Crystal record: Na2Ag3F4Br (Cm)

Na2Ag3F4Br was derived from Ag5F4Br (I4/m) by replacing 40% of the Ag by Na in an ordered pattern.

r2SCAN: meta-GGA DFT, gave the structure
HSE06: hybrid DFT, relaxed for itself
PBEsol: plane-wave DFT, relaxed for itself

Computing times, on virtual CPUs of a shared AMD EPYC server
Method | k-points | One run
r2SCAN | 8×8×8 | 4.3 min on 1 CPU
PBEsol | 8×8×8 | 2.5 min on 1 CPU
HSE06 | 3×3×3 | 69 s on 1 CPU
One run is the wall time to compute the 10-atom cell from scratch, at fixed geometry with those k-points, plus any analysis of its bands, orbitals and charges, which differs between methods. Semilocal runs correct the energies, forces and stresses of HSE06 for a coarse k-mesh, and a single run's time leaves them out.

A machine-learned potential finds that this structure, once disturbed, distorts and gains at least 26 meV per atom. The formation energy's elemental references include the Br2 molecule. The HSE06 k-mesh is coarse, which can put its gap about 0.05 eV off.

Property | Method and value
Band gap (eV) | r2SCAN gives 1.26, HSE06 gives 2.48, PBEsol gives 0.78
Formation energy (eV/atom) | r2SCAN gives −1.658, HSE06 gives −1.574, PBEsol gives −1.416
Volume per atom (Å³) | r2SCAN gives 16.17, HSE06 gives 17.27, PBEsol gives 16.06
Harmonic-mean electron mass (m_e) | r2SCAN gives 0.435, HSE06 gives 0.440, PBEsol gives 0.441

In r2SCAN the gap is indirect; the valence edge is mainly Ag d and F p.

At 0 K, r2SCAN finds it unstable, with imaginary vibration at the zone centre (down to 100i cm⁻¹).

{"space_group": "Cm (No. 8)", "abc_angstrom": [10.884, 5.385, 7.332], "angles": [90, 131.2, 90], "sites": [["F", "2a", 0.2754, 0, 0.1801], ["F", "2a", 0.7401, 0, 0.8479], ["F", "2a", 0.9025, 0, 0.5922], ["F", "2a", 0.0843, 0, 0.3703], ["Br", "2a", 0.4974, 0, 0.0084], ["Na", "2a", 0.0016, 0, 0.9904], ["Ag", "2a", 0.6114, 0, 0.4584], ["Ag", "2a", 0.3818, 0, 0.5623], ["Na", "2a", 0.8298, 0, 0.2193], ["Ag", "2a", 0.1757, 0, 0.7708]]}